Relaxed structures: PbSiC2

Biaxial strain was applied to PbSiC2 in the (10-10) plane. Positive strain is tensile. Indices refer to the conventional cell of the ordered crystal (P3m1). The atoms and the rest of the lattice relaxed, so that the only stress is the imposed one.

PbSiC2 (P3m1), relaxed in PBE:
{"group": "P3m1", "cell": {"a": 3.407, "c": 5.71}, "sites": [["C", "1b", "1/3", "2/3", 0.8313], ["C", "1c", "2/3", "1/3", 0.4098], ["Pb", "1c", "2/3", "1/3", 0.0023], ["Si", "1b", "1/3", "2/3", 0.5066]]}

PbSiC2 (P3m1), -0.5% biaxial strain in the (10-10) plane, relaxed in PBE:
{"group": "Cm", "cell": {"a": 5.914, "b": 3.39, "c": 5.681, "beta": 90.02}, "sites": [["C", "2a", 0.1664, 0.5, 0.4097], ["C", "2a", 0.3341, 0, 0.8317], ["Pb", "2a", 0.1663, 0.5, 0.0024], ["Si", "2a", 0.3331, 0, 0.5062]]}

PbSiC2 (P3m1), -1% biaxial strain in the (10-10) plane, relaxed in PBE:
{"group": "Cm", "cell": {"a": 5.928, "b": 3.373, "c": 5.653, "beta": 90.05}, "sites": [["C", "2a", 0.1662, 0.5, 0.4097], ["C", "2a", 0.3349, 0, 0.832], ["Pb", "2a", 0.1659, 0.5, 0.0024], ["Si", "2a", 0.333, 0, 0.5059]]}

PbSiC2 (P3m1), -1.5% biaxial strain in the (10-10) plane, relaxed in PBE:
{"group": "Cm", "cell": {"a": 5.942, "b": 3.356, "c": 5.624, "beta": 90.06}, "sites": [["C", "2a", 0.166, 0.5, 0.4097], ["C", "2a", 0.3357, 0, 0.8324], ["Pb", "2a", 0.1656, 0.5, 0.0024], ["Si", "2a", 0.3328, 0, 0.5055]]}

PbSiC2 (P3m1), -1.5% biaxial strain in the (10-10) plane, other dimensions held, relaxed in PBE:
{"group": "Cm", "cell": {"a": 5.901, "b": 3.356, "c": 5.624, "beta": 90.0}, "sites": [["C", "2a", 0.1662, 0.5, 0.5903], ["C", "2a", 0.335, 0, 0.168], ["Pb", "2a", 0.1658, 0.5, 0.9971], ["Si", "2a", 0.3331, 0, 0.4946]]}
